Relaxed structures: CaF2

In strained CaF2, one Ca atom in 8 was replaced by Sc, Y or Lu. All runs used one cell of 24 atoms, in which the atoms and the lattice normal to the strained plane relaxed.

Sc substituting for Ca in CaF2 (I4/mmm), under +1% of biaxial strain in the (001) plane, 1 in 8, spin-polarized, relaxed in PBE (GPAW):
{"group": "I4/mmm", "cell": {"a": 7.879, "c": 10.855}, "sites": [["Ca", "2b", 0, 0, 0.5], ["Ca", "4c", 0, 0.5, 0], ["Ca", "8f", 0.25, 0.25, 0.25], ["F", "16n", 0, 0.2471, 0.1207], ["F", "16n", 0, 0.251, 0.3741], ["Sc", "2a", 0, 0, 0]]}

Lu substituting for Ca in CaF2 (I4/mmm), under +1% of biaxial strain in the (001) plane, 1 in 8, relaxed in PBE (GPAW) (doubtful):
{"group": "I4/mmm", "cell": {"a": 7.879, "c": 11.072}, "sites": [["Ca", "2b", 0, 0, 0.5], ["Ca", "4c", 0, 0.5, 0], ["Ca", "8f", 0.25, 0.25, 0.25], ["F", "16n", 0, 0.2381, 0.1192], ["F", "16n", 0, 0.2525, 0.3737], ["Lu", "2a", 0, 0, 0]]}
